MnFe2Ge (P4/mmm)

The starting structure is a calculated one from the Alexandria database (agm001215338).

The geometry is from PBEsol (VASP, 500 eV cutoff) under symmetry constraints. Single-point runs followed with TM (VASP). Values from the machine-learned potential PET-OMat-S follow a separate relaxation.

Computing times, on virtual CPUs of a shared Intel Xeon server
Method | k-points | One run
PBEsol (VASP) | 10×10×10 | not given
TM (VASP) | 10×10×10 | not given
r2SCAN (GPAW) | 10×10×10 | 2.6 min on 8 CPUs
RPA@PBEsol (VASP) | n/a | not given
PET-OMat-S | n/a | under 1 s on 1 CPU
PBEsol+DMFT (w2dynamics) | 10×10×10 | not given
One run is the wall time to compute the 4-atom cell from scratch, at fixed geometry with those k-points, plus any analysis of its bands, orbitals and charges, which differs between methods. The RPA's time for a cell covers about twenty starts of its program, on the primitive cell and several k-meshes, which count as one run. DMFT's k-points and times are for primitive cells, which can have fewer atoms, and one run covers its bands and all the iterations of its loop.

The formation energy's elemental references include antiferromagnetic fcc Mn. The anisotropy is the energy with the spins across an axis, as a mean over such directions, less that with them along it. Here that axis is the crystal's main axis of symmetry. It is the spin-orbit part alone, with no dipolar or shape energy, for a perfectly ordered crystal at 0 K, from the magnetic force theorem on a finer k-mesh than the one listed (in the first method, 18×18×18). In tests on 17 metals, PBEsol gave the measured sign for 16, but came within a factor of two for only 10. TM is Tao and Mo's meta-GGA, which comes from an expansion of the density matrix. Bulk MnFe2Ge was computed with parallel spins. At its relaxed geometry under PBEsol, the lower of two antiparallel starts ends about 75 meV per magnetic atom higher, and no other order was tried.

The crystal is tetragonal (P4/mmm). Its primitive cell in extended XYZ format, in Å:
4
Lattice="3.5825 0 0 0 3.5825 0 0 0 3.6115" pbc="T T T"
Mn 0 0 0
Fe 0 1.791 1.806
Fe 1.791 0 1.806
Ge 1.791 1.791 0

Formation energy (eV/atom): PBEsol gives −0.138, PET-OMat-S gives −0.123
Spin moment per atom (μB): PBEsol gives 1.53, TM gives 1.52
Volume per atom (Å³): PBEsol gives 11.59, PET-OMat-S gives 12.22
Magnetocrystalline anisotropy (positive for an easy axis), in meV/atom: PBEsol gives −0.046

It has no band gap in PBEsol, and the states at the Fermi level are mainly Fe d and Mn d. Dynamical mean-field theory (PBEsol+DMFT in w2dynamics; U = 6.6 eV and J = 0.82 eV on Fe d; U = 6 eV and J = 0.76 eV on Mn d) describes the paramagnet at 600 K. Such results depend on U and J. The paramagnet is a bad metal, in which d electrons of Mn scatter too strongly to form quasiparticles, so it has no mass enhancement. It has unscreened d moments of up to 2.4 μB.

A sample of this composition has been made, with a cell that fits P63/mmc (Aryal et al., 2021).

At 0 K, PET-OMat-S finds no imaginary vibration in a supercell of 32 atoms. The RPA's numerical error is about 5 meV per atom in a crystal with a clear gap and 15 in one without (40 in a magnetic metal), or at times three times that, so it doesn't resolve smaller differences. Its formation energies count from magnetic elements whose own energies can be 0.1 to 0.2 eV per atom off. In RPA@PBEsol (VASP), at the PBEsol geometry and so with some strain energy, this crystal's formation energy from the elements is −0.120 eV/atom.